Relaxed structures: InAl2P3

Hydrostatic pressure was applied to InAl2P3. The atoms and the lattice relaxed at each pressure.

InAl2P3 (I-4m2), relaxed in r2SCAN (VASP):
{"group": "I-4m2", "cell": {"a": 3.966, "c": 16.85}, "sites": [["Al", "4e", 0, 0, 0.1708], ["In", "2b", 0, 0, 0.5], ["P", "2c", 0, 0.5, 0.25], ["P", "4f", 0, 0.5, 0.593]]}

InAl2P3 (I-4m2), at 2 GPa, relaxed in r2SCAN (VASP):
{"group": "I-4m2", "cell": {"a": 3.936, "c": 16.717}, "sites": [["Al", "4e", 0, 0, 0.1708], ["In", "2b", 0, 0, 0.5], ["P", "2c", 0, 0.5, 0.25], ["P", "4f", 0, 0.5, 0.5931]]}

InAl2P3 (I-4m2), at 2 GPa, relaxed in PBEsol (VASP):
{"group": "I-4m2", "cell": {"a": 3.933, "c": 16.652}, "sites": [["Al", "4e", 0, 0, 0.1707], ["In", "2b", 0, 0, 0.5], ["P", "2c", 0, 0.5, 0.25], ["P", "4f", 0, 0.5, 0.5927]]}

InAl2P3 (I-4m2), at 4 GPa, relaxed in r2SCAN (VASP):
{"group": "I-4m2", "cell": {"a": 3.909, "c": 16.595}, "sites": [["Al", "4e", 0, 0, 0.1709], ["In", "2b", 0, 0, 0.5], ["P", "2c", 0, 0.5, 0.25], ["P", "4f", 0, 0.5, 0.5932]]}

InAl2P3 (I-4m2), at 4 GPa, relaxed in PBEsol (VASP):
{"group": "I-4m2", "cell": {"a": 3.905, "c": 16.522}, "sites": [["Al", "4e", 0, 0, 0.1707], ["In", "2b", 0, 0, 0.5], ["P", "2c", 0, 0.5, 0.25], ["P", "4f", 0, 0.5, 0.5928]]}

InAl2P3 (I-4m2), at 6 GPa, relaxed in r2SCAN (VASP):
{"group": "I-4m2", "cell": {"a": 3.885, "c": 16.483}, "sites": [["Al", "4e", 0, 0, 0.1709], ["In", "2b", 0, 0, 0.5], ["P", "2c", 0, 0.5, 0.25], ["P", "4f", 0, 0.5, 0.5933]]}

InAl2P3 (I-4m2), at 6 GPa, relaxed in PBEsol (VASP):
{"group": "I-4m2", "cell": {"a": 3.881, "c": 16.402}, "sites": [["Al", "4e", 0, 0, 0.1708], ["In", "2b", 0, 0, 0.5], ["P", "2c", 0, 0.5, 0.25], ["P", "4f", 0, 0.5, 0.5929]]}

InAl2P3 (I-4m2), at 8 GPa, relaxed in r2SCAN (VASP):
{"group": "I-4m2", "cell": {"a": 3.862, "c": 16.378}, "sites": [["Al", "4e", 0, 0, 0.1709], ["In", "2b", 0, 0, 0.5], ["P", "2c", 0, 0.5, 0.25], ["P", "4f", 0, 0.5, 0.5933]]}

InAl2P3 (I-4m2), at 8 GPa, relaxed in PBEsol (VASP):
{"group": "I-4m2", "cell": {"a": 3.858, "c": 16.289}, "sites": [["Al", "4e", 0, 0, 0.1708], ["In", "2b", 0, 0, 0.5], ["P", "2c", 0, 0.5, 0.25], ["P", "4f", 0, 0.5, 0.593]]}
